Orthorhombic CoMn2O5 from first principles

The starting structure is that of MgV2O5 (Cmcm), with Mg replaced by Co, and V replaced by Mn.

Method
VASP relaxed the atoms and the lattice in PBE+U, with PBE PAW potentials (O, Mn_pv, Co), a 520 eV cutoff, Gaussian smearing of 0.05 eV, U = 3.9 eV on Mn d, U = 3.32 eV on Co d and 7×7×2 k-points along the computed cell's own vectors. r2SCAN was run once at that geometry, with no U, from the same starting spins. The spins are collinear and spin–orbit coupling is left out, so no moment has an orbital part. An atom's moment is the part within a sphere round it, so the atoms' moments needn't add up to the cell's. In a test, such moments on V to Ni lay typically 0.2 to 0.4 μB from measured ordered moments. In a test, a search of spin orders like the one below ended with antiparallel spins for three in four known antiferromagnets, and with parallel ones for seven in eight ferromagnets.

Computing times, on virtual CPUs of a shared Intel Xeon server
Method | k-points | Work | Runs | Total CPU time
PBE+U (VASP) | 7×7×2 | 1 cell of 16 atoms, relaxed | 80 | 33 h
r2SCAN (VASP) | 7×7×2 | 1 cell of 16 atoms, fixed geometry | 1 | 53 min
A total includes any relaxation, mostly from another method's geometry, and further runs for band edges, spin states, other properties or references, whose cells and meshes can differ.

The atoms moved far, or the cell changed much in shape, as it relaxed. So its bonds may not be those of the starting structure. The relaxed crystal lies within 0.1 Å of the higher symmetry Cmcm. In a test of crystals so near a higher symmetry, about one in twenty had stopped over 1 meV per atom short of its minimum. In a metal, r2SCAN tends to overstate moments. The PBE+U formation energy is against the pure elements, each relaxed by the same method but with no U on Mn or Co. It includes the fitted corrections of Wang et al. (2021) that the Materials Project uses: −0.687 eV for each O, −1.668 eV for each Mn and −1.638 eV for each Co. In a test on known compounds, such values lay typically 0.05 eV per atom from measured enthalpies, and over 0.18 in one case of ten. It doesn't show whether the crystal is stable against other compounds.

Results
Property | Method and value
Net spin moment of the 16-atom cell | PBE+U gives 12.00 μB, r2SCAN gives 12.00 μB
Formation energy | PBE+U gives −1.668 eV/atom
Volume | PBE+U gives 11.21 Å³ per atom

In PBE+U the state given has antiparallel spins that don't cancel, and no gap or one of under 0.1 eV. Its spins started with sizes of 5 μB on Mn and 4 μB on Co. The crystal was first relaxed from a start with parallel spins, and two other patterns of signs were then tried at that geometry. The lower lay 56 meV per atom of Co or Mn below the first state, so it was relaxed in its turn and is the one given. The first had parallel spins, with a net moment of 19.71 μB for this cell. An order that wasn't tried may lie lower. The relaxation kept the symmetry of the atoms and their starting spins. Any distortions of under 0.02 Å were then averaged out. The crystal started in the space group Cmcm and ended in Amm2. That change may belong to this one state at 0 K, and need not be seen in a sample.

Structure
The crystal is orthorhombic (Amm2). Its 16-atom cell in extended XYZ format, in Å:
16
Lattice="1.9162 -4.8033 0 1.9162 4.8033 0 0 0 9.7445" pbc="T T T"
O 1.916 2.578 7.308
O 1.916 -2.676 2.436
O 1.916 -1.757 5.468
O 1.916 1.797 4.317
O 1.916 1.797 0.555
O 1.916 -1.757 9.149
O 1.916 4.323 1.097
O 1.916 -4.296 8.636
O 1.916 4.323 3.776
O 1.916 -4.296 5.981
Mn 1.916 -3.463 0.603
Mn 1.916 3.466 9.153
Mn 1.916 3.466 5.463
Mn 1.916 -3.463 4.269
Co 1.916 2.947 2.436
Co 1.916 -2.987 7.308

Spin moments in μB, in the same order of atoms:
PBE+U: −0.26 −0.02 −0.19 −0.15 −0.15 −0.19 −0.12 −0.25 −0.12 −0.25 3.52 3.50 3.50 3.52 2.54 −3.00
r2SCAN: −0.21 0.09 −0.10 −0.04 −0.04 −0.10 −0.01 −0.16 −0.01 −0.16 3.23 3.18 3.18 3.23 2.50 −2.86